Crystal record: LiCaGa2 (F-43m)

This crystal was built from LiMgIn2 (F-43m; itself made from LiIn by substitution) by replacing Mg by Ca, then replacing In by Pb, then replacing Pb by Ga.

How was it computed?
PBEsol: plane-wave DFT (VASP), gave the structure
PET-MAD-S 1.6: machine-learned potential, relaxed for itself

Computing times, on virtual CPUs of a shared server
Method | k-points | One run
PBEsol (VASP) | 9×9×9 | 40 s on 1 CPU
PET-MAD-S 1.6 | n/a | under 1 s on 1 CPU
One run is the wall time to compute the 4-atom cell from scratch, at fixed geometry with those k-points, plus any analysis of its bands, orbitals and charges, which differs between methods.

The density of states is a broadened average over interpolated bands, and can be 20% or more from the value at the Fermi level itself. The Fermi velocity is from interpolated bands, which at times puts it 10 to 20% too low.

Where are the atoms?
The crystal is cubic (F-43m). Its primitive cell in extended XYZ format, in Å:
4
Lattice="0 3.3515 3.3515 3.3515 0 3.3515 3.3515 3.3515 0" pbc="T T T"
Li 3.352 3.352 3.352
Ca 1.676 1.676 1.676
Ga 0 0 0
Ga 5.027 5.027 5.027

What does the calculation predict?
Property | PBEsol | PET-MAD-S 1.6
Formation energy (eV/atom) | −0.284 | −0.322
Volume per atom (Å³) | 18.82 | 18.89
Density of states at E_F (states/eV per atom) | 0.48 | n/a
Mean Fermi velocity (10⁵ m/s) | 5.7 | n/a

It has no band gap in PBEsol.

What is known of its stability?
At 0 K, PET-MAD-S 1.6 finds almost no stiffness against one strain.